WIrNi4 (F-43m)

This crystal was built from WRhNi4 (F-43m) by replacing Rh by Ir.

Structure relaxed by r2SCAN in the program VASP. Relaxed separately: PBEsol (VASP) and the machine-learned potential MACE-MPA-0.

Computing times, on virtual CPUs of a shared Intel Xeon server
Method | k-points | One run
r2SCAN (VASP) | 10×10×10 | not given
r2SCAN (GPAW) | 10×10×10 | 5.9 min on 6 CPUs
PBEsol (VASP) | 10×10×10 | not given
OFR2 (VASP) | 10×10×10 | not given
LAK (VASP) | 10×10×10 | not given
MACE-MPA-0 | n/a | under 1 s on 1 CPU
PBEsol+DMFT (w2dynamics) | 14×14×14 | not given
One run is the wall time to compute the 6-atom cell from scratch, at fixed geometry with those k-points, plus any analysis of its bands, orbitals and charges, which differs between methods. DMFT's k-points and times are for primitive cells, which can have fewer atoms, and one run covers its bands and all the iterations of its loop.

The properties listed below are for a state with no moment on Ni. The density of states is a broadened average over interpolated bands, and can be 20% or more from the value at the Fermi level itself. The k-mesh alone can make changes of about 3% in the density of states, so its trend here is hardly resolved.

data_WIrNi4
_symmetry_space_group_name_H-M 'F-43m'
_symmetry_Int_Tables_number 216
_cell_length_a 6.539
_cell_length_b 6.539
_cell_length_c 6.539
_cell_angle_alpha 90
_cell_angle_beta 90
_cell_angle_gamma 90
loop_
_atom_site_label
_atom_site_fract_x
_atom_site_fract_y
_atom_site_fract_z
Ni1 0.125 0.125 0.625
Ir1 0.25 0.25 0.25
W1 0 0 0

At 0 K, MACE-MPA-0 finds no imaginary vibration in a supercell of 48 atoms.

Property | r2SCAN | PBEsol | MACE-MPA-0
Formation energy (eV/atom) | −0.072 | −0.119 | −0.097
Volume per atom (Å³) | 11.65 | 11.53 | 12.02
Bulk modulus (GPa) | n/a | n/a | 321
Density of states at E_F (states/eV per atom) | 1.03 | 1.05 | n/a

It has no band gap in r2SCAN, and the states at the Fermi level are mainly Ni d. The hybrid HSE06 in the program VASP has no result, as it failed a test of convergence. Dynamical mean-field theory (PBEsol+DMFT in w2dynamics; U = 8.5 eV and J = 0.93 eV on Ni d) describes the paramagnet at 600 K. Such results depend on U and J. The paramagnet is a Fermi liquid. It has a mass enhancement of 1.5 and no large unscreened d moment.